Relaxed structures: SbGa3N2P2

In SbGa3N2P2 at 20 GPa, every Ga atom was replaced by B or Al. Each began in the structure of SbGa3N2P2, and the atoms and the lattice relaxed at 20 GPa within its symmetry.

SbGa3N2P2 (Pm), at 20 GPa, relaxed in PBEsol (VASP):
{"group": "Pm", "cell": {"a": 5.627, "b": 3.191, "c": 5.912, "beta": 92.04}, "sites": [["Ga", "1a", 0.0859, 0, 0.9885], ["Ga", "1b", 0.5982, 0.5, 0.0227], ["Ga", "1b", 0.9409, 0.5, 0.5537], ["N", "1a", 0.4169, 0, 0.9053], ["N", "1b", 0.918, 0.5, 0.866], ["P", "1a", 0.8133, 0, 0.2937], ["P", "1b", 0.2531, 0.5, 0.3105], ["Sb", "1a", 0.4736, 0, 0.5596]]}

SbB3N2P2 (Pm), at 20 GPa, relaxed in PBEsol (VASP):
{"group": "Pm", "cell": {"a": 4.413, "b": 2.624, "c": 6.74, "beta": 98.81}, "sites": [["B", "1a", 0.9145, 0, 0.9473], ["B", "1b", 0.0564, 0.5, 0.6345], ["B", "1b", 0.4035, 0.5, 0.9706], ["N", "1a", 0.5678, 0, 0.936], ["N", "1b", 0.051, 0.5, 0.8595], ["P", "1a", 0.1791, 0, 0.2116], ["P", "1b", 0.8517, 0.5, 0.3592], ["Sb", "1a", 0.4759, 0, 0.5813]]}

SbAl3N2P2 (Pm), at 20 GPa, relaxed in PBEsol (VASP):
{"group": "Pm", "cell": {"a": 4.912, "b": 2.993, "c": 6.836, "beta": 92.41}, "sites": [["Al", "1a", 0.0814, 0, 0.9598], ["Al", "1b", 0.6078, 0.5, 0.0167], ["Al", "1b", 0.92, 0.5, 0.5897], ["N", "1a", 0.4389, 0, 0.9153], ["N", "1b", 0.914, 0.5, 0.8598], ["P", "1a", 0.8842, 0, 0.2804], ["P", "1b", 0.2293, 0.5, 0.2715], ["Sb", "1a", 0.4243, 0, 0.6069]]}
